Relaxed structures: HfNiP

One point defect at a time was put into HfNiP: P vacancy; Ni-on-P antisite; Ni vacancy. The perfect cell has 24 atoms. Its lattice was held, and the atoms relaxed.

HfNiP (Pnma), relaxed in r2SCAN+rVV10:
{"group": "Pnma", "cell": {"a": 6.262, "b": 3.677, "c": 7.079}, "sites": [["Hf", "4c", 0.0186, 0.75, 0.8167], ["Ni", "4c", 0.1557, 0.75, 0.4322], ["P", "4c", 0.2212, 0.25, 0.6111]]}

A neutral P vacancy in HfNiP (Pnma), 24-atom cell, relaxed in r2SCAN:
23
Lattice="-6.28 -3.6842 0 6.28 -3.6842 0 0 3.6842 7.1023" pbc="T T T"
Ni -2.319 -2.763 0.385
Ni 4.166 -2.763 0.478
P -4.624 -2.763 0.838
P 1.753 -2.763 0.841
Hf -0.165 -4.514 1.369
Hf -0.165 -1.012 1.369
Hf -3.246 -0.941 2.228
Hf 3.034 -0.901 2.228
P 4.877 -2.763 2.763
Ni 0.895 -2.763 3.147
Ni 0.954 0.921 3.096
Ni -0.905 -4.566 3.976
Ni -0.905 -0.961 3.976
P -4.866 -0.925 4.352
P 1.414 -0.917 4.352
Hf -2.918 -2.763 4.762
Hf 3.289 -2.763 4.831
Hf 0.129 -2.763 5.803
Hf 0.127 0.921 5.834
P -1.736 -0.925 6.308
P 4.544 -0.917 6.308
Ni -4.11 -0.932 6.614
Ni 2.17 -0.91 6.614

A neutral P vacancy in HfNiP (Pnma), 24-atom cell, relaxed in PBEsol:
23
Lattice="-6.2385 -3.6687 0 6.2385 -3.6687 0 0 3.6687 7.0667" pbc="T T T"
Ni -2.297 -2.752 0.386
Ni 4.118 -2.752 0.462
P -4.59 -2.752 0.838
P 1.738 -2.752 0.843
Hf -0.165 -4.5 1.356
Hf -0.165 -1.003 1.356
Hf -3.229 -0.933 2.221
Hf 3.01 -0.901 2.221
P 4.843 -2.752 2.74
Ni 0.89 -2.752 3.129
Ni 0.944 0.917 3.086
Ni -0.899 -4.552 3.961
Ni -0.899 -0.951 3.961
P -4.832 -0.92 4.335
P 1.406 -0.914 4.335
Hf -2.901 -2.752 4.737
Hf 3.267 -2.752 4.805
Hf 0.131 -2.752 5.778
Hf 0.129 0.917 5.804
P -1.722 -0.92 6.266
P 4.517 -0.915 6.266
Ni -4.075 -0.93 6.587
Ni 2.164 -0.904 6.587

A neutral P vacancy in HfNiP (Pnma), 24-atom cell, relaxed in r2SCAN+rVV10:
23
Lattice="-6.2624 -3.6772 0 6.2624 -3.6772 0 0 3.6772 7.0788" pbc="T T T"
Ni -2.31 -2.758 0.387
Ni 4.154 -2.758 0.477
P -4.611 -2.758 0.836
P 1.749 -2.758 0.837
Hf -0.164 -4.504 1.365
Hf -0.164 -1.012 1.365
Hf -3.234 -0.939 2.221
Hf 3.028 -0.899 2.221
P 4.865 -2.758 2.755
Ni 0.891 -2.758 3.135
Ni 0.951 0.919 3.086
Ni -0.904 -4.554 3.964
Ni -0.904 -0.962 3.964
P -4.852 -0.923 4.338
P 1.41 -0.916 4.338
Hf -2.911 -2.758 4.745
Hf 3.278 -2.758 4.816
Hf 0.128 -2.758 5.785
Hf 0.125 0.919 5.813
P -1.732 -0.924 6.287
P 4.53 -0.915 6.287
Ni -4.099 -0.93 6.592
Ni 2.164 -0.908 6.592

A neutral Ni-on-P antisite in HfNiP (Pnma), 24-atom cell, relaxed in r2SCAN:
24
Lattice="-6.28 -3.6842 0 6.28 -3.6842 0 0 3.6842 7.1023" pbc="T T T"
Ni -2.312 -2.763 0.379
Ni 4.143 -2.763 0.482
P -4.63 -2.763 0.801
P 1.755 -2.763 0.816
Hf -0.156 -4.537 1.35
Hf -0.156 -0.989 1.35
Hf -3.245 -0.955 2.238
Hf 3.035 -0.887 2.238
Ni -1.473 -2.763 2.725
P 4.852 -2.763 2.727
Ni 1.012 -2.763 3.09
Ni 0.929 0.921 3.104
Ni -0.927 -4.691 4.049
Ni -0.927 -0.835 4.049
P -4.872 -0.924 4.357
P 1.408 -0.918 4.357
Hf -2.956 -2.763 4.819
Hf 3.28 -2.763 4.846
Hf 0.113 -2.763 5.75
Hf 0.142 0.921 5.842
P -1.713 -0.914 6.3
P 4.567 -0.928 6.3
Ni -4.075 -0.918 6.629
Ni 2.205 -0.924 6.629

A neutral Ni-on-P antisite in HfNiP (Pnma), 24-atom cell, relaxed in PBEsol:
24
Lattice="-6.2385 -3.6687 0 6.2385 -3.6687 0 0 3.6687 7.0667" pbc="T T T"
Ni -2.293 -2.752 0.379
Ni 4.101 -2.752 0.467
P -4.594 -2.752 0.806
P 1.738 -2.752 0.82
Hf -0.155 -4.527 1.337
Hf -0.155 -0.976 1.337
Hf -3.229 -0.942 2.228
Hf 3.01 -0.892 2.228
Ni -1.464 -2.752 2.706
P 4.821 -2.752 2.71
Ni 0.993 -2.752 3.081
Ni 0.925 0.917 3.091
Ni -0.914 -4.667 4.026
Ni -0.914 -0.836 4.026
P -4.838 -0.92 4.342
P 1.401 -0.914 4.342
Hf -2.936 -2.752 4.79
Hf 3.259 -2.752 4.817
Hf 0.117 -2.752 5.731
Hf 0.144 0.917 5.815
P -1.702 -0.909 6.261
P 4.537 -0.925 6.261
Ni -4.046 -0.916 6.6
Ni 2.193 -0.918 6.6

A neutral Ni-on-P antisite in HfNiP (Pnma), 24-atom cell, relaxed in r2SCAN+rVV10:
24
Lattice="-6.2624 -3.6772 0 6.2624 -3.6772 0 0 3.6772 7.0788" pbc="T T T"
Ni -2.304 -2.758 0.38
Ni 4.131 -2.758 0.48
P -4.617 -2.758 0.799
P 1.751 -2.758 0.813
Hf -0.153 -4.529 1.345
Hf -0.153 -0.987 1.345
Hf -3.234 -0.952 2.23
Hf 3.028 -0.886 2.23
Ni -1.466 -2.758 2.717
P 4.84 -2.758 2.718
Ni 1.01 -2.758 3.079
Ni 0.928 0.919 3.093
Ni -0.926 -4.681 4.037
Ni -0.926 -0.835 4.037
P -4.859 -0.922 4.342
P 1.403 -0.916 4.342
Hf -2.95 -2.758 4.803
Hf 3.269 -2.758 4.83
Hf 0.111 -2.758 5.732
Hf 0.14 0.919 5.822
P -1.709 -0.912 6.28
P 4.553 -0.926 6.28
Ni -4.065 -0.916 6.607
Ni 2.198 -0.923 6.607

A neutral Ni vacancy in HfNiP (Pnma), 24-atom cell, relaxed in r2SCAN:
23
Lattice="-6.28 -3.6842 0 6.28 -3.6842 0 0 3.6842 7.1023" pbc="T T T"
Ni 4.109 -2.763 0.502
P -4.538 -2.763 0.758
P 1.738 -2.763 0.777
Hf -0.118 -4.601 1.316
Hf -0.118 -0.925 1.316
Hf -3.254 -1.001 2.204
Hf 3.026 -0.841 2.204
P -1.362 -2.763 2.768
P 4.844 -2.763 2.757
Ni 1.051 -2.763 3.069
Ni 0.905 0.921 3.126
Ni -0.944 -4.611 4.017
Ni -0.944 -0.915 4.017
P -4.866 -0.923 4.337
P 1.414 -0.919 4.337
Hf -3.005 -2.763 4.858
Hf 3.28 -2.763 4.878
Hf 0.105 -2.763 5.774
Hf 0.079 0.921 5.804
P 4.512 -0.959 6.37
P -1.768 -0.883 6.37
Ni -4.127 -0.924 6.597
Ni 2.153 -0.918 6.597

A neutral Ni vacancy in HfNiP (Pnma), 24-atom cell, relaxed in PBEsol:
23
Lattice="-6.2385 -3.6687 0 6.2385 -3.6687 0 0 3.6687 7.0667" pbc="T T T"
Ni 4.075 -2.752 0.489
P -4.506 -2.752 0.755
P 1.724 -2.752 0.781
Hf -0.118 -4.581 1.308
Hf -0.118 -0.922 1.308
Hf -3.231 -0.993 2.195
Hf 3.008 -0.841 2.195
P -1.355 -2.752 2.746
P 4.813 -2.752 2.736
Ni 1.032 -2.752 3.058
Ni 0.904 0.917 3.107
Ni -0.936 -4.591 3.994
Ni -0.936 -0.912 3.994
P -4.832 -0.92 4.321
P 1.406 -0.915 4.321
Hf -2.981 -2.752 4.834
Hf 3.258 -2.752 4.847
Hf 0.103 -2.752 5.747
Hf 0.08 0.917 5.777
P 4.48 -0.964 6.34
P -1.759 -0.87 6.34
Ni -4.097 -0.922 6.568
Ni 2.141 -0.913 6.568

A neutral Ni vacancy in HfNiP (Pnma), 24-atom cell, relaxed in r2SCAN+rVV10:
23
Lattice="-6.2624 -3.6772 0 6.2624 -3.6772 0 0 3.6772 7.0788" pbc="T T T"
Ni 4.098 -2.758 0.5
P -4.523 -2.758 0.753
P 1.734 -2.758 0.774
Hf -0.115 -4.592 1.312
Hf -0.115 -0.924 1.312
Hf -3.241 -0.999 2.195
Hf 3.021 -0.84 2.195
P 4.831 -2.758 2.748
P -1.357 -2.758 2.758
Ni 1.048 -2.758 3.058
Ni 0.905 0.919 3.113
Ni -0.943 -4.603 4.006
Ni -0.943 -0.913 4.006
P -4.854 -0.921 4.321
P 1.409 -0.917 4.321
Hf -2.998 -2.758 4.843
Hf 3.268 -2.758 4.862
Hf 0.101 -2.758 5.754
Hf 0.078 0.919 5.785
P 4.497 -0.961 6.353
P -1.765 -0.878 6.353
Ni -4.117 -0.922 6.574
Ni 2.146 -0.916 6.574
